Relaxed structures: BN

One point defect at a time was put into strained BN: B vacancy; H interstitial. The perfect cell has 48 atoms. Its lattice was held, and the atoms relaxed.

BN (P63mc), under +2.4% of biaxial strain in the (0001) plane, relaxed in PBE (VASP):
{"group": "P6_3mc", "cell": {"a": 2.614, "c": 4.214}, "sites": [["B", "2b", "1/3", "2/3", 0.0026], ["N", "2b", "1/3", "2/3", 0.3774]]}

A neutral B vacancy in BN (P63mc), under +2.4% of biaxial strain in the (0001) plane, 48-atom cell, spin-polarized, relaxed in PBE (VASP):
{"group": "R3", "cell": {"a": 9.057, "c": 12.643}, "sites": [["B", "3a", 0, 0, 0.1644], ["B", "3a", 0, 0, 0.4986], ["B", "9b", 0, 0.4988, 0.8326], ["B", "9b", 0.0001, 0.3332, 0.6661], ["B", "9b", 0.0004, 0.5003, 0.499], ["B", "9b", 0.0004, 0.834, 0.3324], ["B", "9b", 0.1647, 0.6667, 0.6647], ["B", "9b", 0.1661, 0.1658, 0.6672], ["B", "9b", 0.1665, 0.8328, 0.4989], ["N", "3a", 0, 0, 0.038], ["N", "3a", 0, 0, 0.3741], ["N", "3a", 0, 0, 0.6974], ["N", "9b", 0, 0.813, 0.8781], ["N", "9b", 0.0001, 0.5001, 0.0409], ["N", "9b", 0.0008, 0.5, 0.3748], ["N", "9b", 0.0009, 0.3341, 0.5413], ["N", "9b", 0.0019, 0.836, 0.2073], ["N", "9b", 0.1665, 0.3342, 0.0412], ["N", "9b", 0.1666, 0.1647, 0.5404]]}

A neutral H interstitial in BN (P63mc), under +2.4% of biaxial strain in the (0001) plane, 48-atom cell, spin-polarized, relaxed in PBE (VASP):
49
Lattice="2.6144 4.5284 -4.2142 2.6144 -4.5284 -4.2142 -5.2289 0 -4.2142" pbc="T T T"
B 0.007 -1.5 -10.503
B -1.258 0.798 -10.515
N 0.017 -1.507 -8.926
N -1.279 0.773 -8.929
N 1.329 0.758 -8.937
B -2.589 -3.012 -8.432
B 1.329 -0.751 -8.398
B 3.936 -0.751 -8.396
B -1.277 -0.736 -8.383
B -2.604 1.514 -8.405
B 0.015 1.516 -8.402
B -1.294 3.768 -8.402
N -2.569 -3.004 -6.84
N 0.036 -3.027 -6.836
N -1.277 -0.754 -6.82
N 1.3 -0.681 -6.821
N 3.971 -0.675 -6.816
N -2.622 1.504 -6.832
N -0.008 1.519 -6.822
N 2.636 1.52 -6.834
N -1.295 3.77 -6.82
H 2.63 -2.305 -6.588
B -1.282 -3.773 -6.304
B -2.577 -1.526 -6.303
B 0.033 -1.502 -6.292
B -3.894 0.668 -6.314
B -1.305 0.747 -6.305
B 1.304 0.788 -6.306
B -0.005 2.995 -6.283
B 2.627 2.998 -6.296
B 2.637 -1.101 -6.173
N 1.327 -3.776 -4.735
N -2.598 -1.518 -4.722
N 0.024 -1.512 -4.718
N 2.64 -1.448 -4.689
N -3.908 0.749 -4.731
N -1.31 0.731 -4.744
N 1.329 0.75 -4.739
N 0.01 2.998 -4.679
N 2.626 3.018 -4.712
B 0.023 -3.017 -4.201
B -1.305 -0.778 -4.195
B 1.329 -0.754 -4.173
B 0.009 1.42 -4.221
B -2.597 1.505 -4.2
N 0.011 1.155 -2.72
N -1.328 -0.817 -2.606
N 1.352 -0.809 -2.602
B -1.309 0.665 -2.103
